Relaxed structures: SrCuZn3

In SrCuZn3, one Sr atom in 6 was replaced by Na, K or Ba. All runs used one cell of 30 atoms, in which the atoms and the lattice relaxed.

SrCuZn3 (C2/c), relaxed in r2SCAN:
{"group": "C2/c", "cell": {"a": 6.237, "b": 10.052, "c": 6.192, "beta": 90.04}, "sites": [["Cu", "4e", 0, 0.3602, 0.75], ["Sr", "4e", 0, 0.2378, 0.25], ["Zn", "4e", 0, 0.1138, 0.75], ["Zn", "8f", 0.2167, 0.4998, 0.4999]]}

SrCuZn3 (C2/c), relaxed in PBEsol:
{"group": "C2/c", "cell": {"a": 6.169, "b": 10.069, "c": 6.089, "beta": 90.1}, "sites": [["Cu", "4e", 0, 0.3573, 0.75], ["Sr", "4e", 0, 0.2377, 0.25], ["Zn", "4e", 0, 0.1138, 0.75], ["Zn", "8f", 0.2164, 0.4997, 0.4999]]}

Na substituting for Sr in SrCuZn3 (C2/c), 1 in 6, relaxed in r2SCAN:
30
Lattice="3.1207 -5.006 6.133 3.1207 5.006 6.133 -6.237 0 6.1306" pbc="T T T"
Zn -1.771 0.01 3.028
Zn -0.032 -1.15 4.597
Sr -0.012 2.381 4.605
Zn 1.798 -0.052 6.039
Zn -4.492 0.018 6.099
Zn -1.79 0.005 6.134
Zn 3.144 -3.851 7.646
Cu 3.141 -1.384 7.648
Sr 0.002 -2.363 7.665
Cu -3.137 -1.384 7.682
Zn 0.002 1.088 7.665
Sr 3.13 2.609 7.667
Cu 0.002 3.579 7.665
Zn 1.794 0.005 9.197
Zn 4.496 0.018 9.232
Zn -1.795 -0.052 9.291
Zn -4.46 -0.033 9.277
Cu -0.004 -3.599 10.713
Na -3.117 -2.648 10.731
Zn 0.035 -1.15 10.733
Cu -3.117 1.472 10.731
Sr 0.016 2.381 10.726
Zn -3.117 3.921 10.731
Cu 3.128 1.407 10.75
Zn -1.773 -0.033 12.184
Zn 1.774 0.01 12.303
Zn 4.499 0.017 12.263
Sr -0.005 -2.397 13.797
Zn -0.02 1.155 13.817
Zn 1.746 0.017 15.334

Na substituting for Sr in SrCuZn3 (C2/c), 1 in 6, relaxed in PBEsol:
30
Lattice="3.0994 -5.0153 6.0222 3.0994 5.0153 6.0222 -6.1896 0 6.0175" pbc="T T T"
Zn -1.764 0.011 2.971
Zn -0.033 -1.141 4.514
Sr -0.013 2.379 4.519
Zn 1.786 -0.041 5.944
Zn -4.446 0.01 5.99
Zn -1.781 0.006 6.026
Zn 3.119 -3.864 7.501
Sr 0.004 -2.365 7.526
Cu -3.11 -1.423 7.544
Cu 3.118 -1.423 7.507
Zn 0.004 1.087 7.526
Sr 3.109 2.619 7.531
Cu 0.004 3.55 7.526
Zn 1.789 0.006 9.026
Zn -4.427 -0.02 9.089
Zn -1.779 -0.041 9.107
Zn 4.454 0.01 9.062
Cu 0 -3.573 10.52
Na -3.091 -2.643 10.535
Zn 0.041 -1.141 10.538
Cu -3.091 1.49 10.535
Sr 0.02 2.379 10.533
Zn -3.091 3.92 10.535
Cu 3.107 1.442 10.554
Zn -1.755 -0.02 11.98
Zn 4.456 0.01 12.039
Zn 1.771 0.011 12.081
Sr -0.002 -2.396 13.543
Zn -0.012 1.151 13.573
Zn 1.75 0.01 15.057

K substituting for Sr in SrCuZn3 (C2/c), 1 in 6, relaxed in r2SCAN:
30
Lattice="3.1389 -5.029 6.1774 3.1389 5.029 6.1774 -6.2723 0 6.1743" pbc="T T T"
Zn -1.791 -0.002 3.059
Zn -0.03 -1.132 4.629
Sr -0.007 2.389 4.629
Zn -4.498 -0.001 6.152
Zn -1.777 0.013 6.198
Zn 1.783 0.005 6.166
Zn 3.143 -3.897 7.726
Sr 0.002 -2.384 7.72
Cu -3.14 -1.403 7.703
Cu 3.145 -1.403 7.738
Zn 0.002 1.136 7.72
Sr 3.143 2.641 7.72
Cu 0.002 3.598 7.72
Zn 1.781 0.013 9.243
Zn -4.485 0.002 9.282
Zn -1.779 0.006 9.275
Zn 4.503 -0.001 9.289
Cu 0.039 -3.625 10.805
K -3.134 -2.633 10.808
Zn 0.034 -1.132 10.812
Cu -3.134 1.413 10.808
Cu 3.104 1.404 10.813
Sr 0.012 2.389 10.812
Zn -3.134 3.886 10.808
Zn -1.783 0.002 12.333
Zn 4.496 -0.012 12.346
Zn 1.796 -0.002 12.382
Sr 0.001 -2.388 13.898
Zn 0 1.132 13.892
Zn 1.786 -0.012 15.45

K substituting for Sr in SrCuZn3 (C2/c), 1 in 6, relaxed in PBEsol:
30
Lattice="3.1158 -5.0302 6.0712 3.1158 5.0302 6.0712 -6.2214 0 6.0657" pbc="T T T"
Zn -1.78 -0.004 3.008
Zn -0.025 -1.125 4.549
Sr -0.004 2.384 4.549
Zn -4.455 -0.002 6.043
Zn -1.767 0.013 6.087
Zn 1.776 0.005 6.066
Zn 3.118 -3.902 7.59
Sr 0.004 -2.383 7.587
Cu -3.113 -1.436 7.565
Cu 3.121 -1.436 7.609
Zn 0.004 1.13 7.587
Sr 3.119 2.646 7.589
Cu 0.004 3.57 7.587
Zn -4.444 0.005 9.109
Zn -1.767 0.005 9.108
Zn 1.775 0.013 9.086
Zn 4.464 -0.002 9.13
Cu 0.041 -3.593 10.617
K -3.106 -2.633 10.62
Zn 0.034 -1.125 10.625
Cu -3.106 1.438 10.62
Cu 3.083 1.437 10.627
Sr 0.013 2.384 10.624
Zn -3.106 3.888 10.62
Zn -1.769 0.005 12.13
Zn 4.458 -0.013 12.131
Zn 1.788 -0.004 12.166
Sr 0.005 -2.384 13.656
Zn 0.006 1.128 13.655
Zn 1.782 -0.013 15.185

Ba substituting for Sr in SrCuZn3 (C2/c), 1 in 6, relaxed in r2SCAN:
30
Lattice="3.1293 -5.0506 6.2267 3.1293 5.0506 6.2267 -6.2592 0 6.2256" pbc="T T T"
Zn -1.796 -0.005 3.104
Zn -0.028 -1.119 4.662
Sr 0.001 2.399 4.659
Zn -4.47 -0.019 6.24
Zn -1.766 0.016 6.254
Zn 1.76 0.031 6.266
Zn 3.112 -3.924 7.806
Sr 0 -2.399 7.783
Cu -3.117 -1.425 7.763
Cu 3.117 -1.425 7.803
Zn 0 1.172 7.783
Sr 3.122 2.668 7.776
Cu 0 3.62 7.783
Zn -4.478 0.028 9.304
Zn -1.761 0.031 9.3
Zn 1.765 0.016 9.311
Zn 4.47 -0.019 9.326
Cu 0.034 -3.645 10.908
Ba -3.13 -2.65 10.896
Zn 0.028 -1.119 10.904
Cu -3.13 1.378 10.896
Cu 3.095 1.406 10.885
Sr -0.002 2.399 10.907
Zn -3.13 3.866 10.896
Zn -1.782 0.028 12.487
Zn 1.795 -0.005 12.462
Zn 4.463 -0.025 12.458
Sr 0.007 -2.383 14.016
Zn 0.017 1.127 13.986
Zn 1.795 -0.025 15.562

Ba substituting for Sr in SrCuZn3 (C2/c), 1 in 6, relaxed in PBEsol:
30
Lattice="3.0971 -5.0597 6.1118 3.0971 5.0597 6.1118 -6.1848 0 6.1055" pbc="T T T"
Zn -1.774 -0.007 3.05
Zn -0.019 -1.125 4.576
Sr 0.005 2.404 4.571
Zn -4.419 -0.016 6.117
Zn -1.745 0.016 6.132
Zn 1.747 0.024 6.143
Sr 0.004 -2.405 7.637
Cu -3.079 -1.456 7.615
Zn 0.004 1.173 7.637
Sr 3.09 2.67 7.632
Cu 0.004 3.606 7.637
Zn 3.082 -3.93 7.659
Cu 3.087 -1.456 7.659
Zn -4.42 0.023 9.132
Zn -1.739 0.024 9.131
Zn 1.753 0.016 9.143
Zn 4.427 -0.016 9.158
Cu 0.035 -3.617 10.703
Ba -3.088 -2.654 10.69
Zn 0.027 -1.125 10.699
Cu -3.088 1.415 10.69
Cu 3.071 1.443 10.683
Sr 0.003 2.404 10.703
Zn -3.088 3.878 10.69
Zn -1.757 0.023 12.248
Zn 1.782 -0.007 12.225
Zn 4.422 -0.021 12.222
Zn 0.024 1.13 13.727
Sr 0.015 -2.39 13.754
Zn 1.78 -0.021 15.276
